Crystal record: GaAl2N2As (Imm2)

GaAl2N2As was built from GaAl2P2As (Imm2; itself made from AlP by substitution) by replacing P by N.

Method
PBE: plane-wave DFT (our DFT code), gave the structure
MACE-MPA-0: machine-learned potential, relaxed for itself
r2SCAN: meta-GGA DFT (our DFT code), relaxed for itself
LDA: plane-wave DFT (VASP), relaxed for itself

Computing times, on virtual CPUs of a shared Intel Xeon (Granite Rapids) server
Method | k-points | One run
PBE (our DFT code) | 9×9×9 | 57 s on 1 CPU
r2SCAN (our DFT code) | 9×9×9 | 3.6 min on 1 CPU
MACE-MPA-0 | n/a | under 1 s on 1 CPU
One run is the wall time to compute the 6-atom cell from scratch, at fixed geometry with those k-points, plus any analysis of its bands, orbitals and charges, which differs between methods.

The density of states is a broadened average over interpolated bands, and can be 20% or more from the value at the Fermi level itself.

Properties
Property | Method and value
Formation energy (eV/atom) | PBE gives −0.642, MACE-MPA-0 gives −0.733, r2SCAN gives −0.822, LDA gives −0.887
Volume per atom (Å³) | PBE gives 14.08, MACE-MPA-0 gives 13.94, r2SCAN gives 13.79, LDA gives 13.42
Bulk modulus (GPa) | PBE gives 124, MACE-MPA-0 gives 119
Density of states at E_F (states/eV per atom) | PBE gives 0.14, r2SCAN gives 0.05, LDA gives 0.14
Shear modulus (GPa) | PBE gives 67, MACE-MPA-0 gives 57
Highest phonon at Γ (cm⁻¹) | PBE gives 639, MACE-MPA-0 gives 560

It has no band gap in PBE.

Stability
At 0 K, PBE finds no imaginary vibration at the zone centre.

Structure
The crystal is orthorhombic (Imm2). Its primitive cell in fractional coordinates:
a, b, c = 3.29, 4.853, 6.051 Å; α, β, γ = 66.36°, 105.77°, 90°
Al 0.6963 0.2632 0.3927
Al 0.3037 0.6559 0.6073
N 0.8179 0.433 0.6359
N 0.1821 0.0688 0.3641
Ga 0 0.0991 0
As 0.5 0.7301 0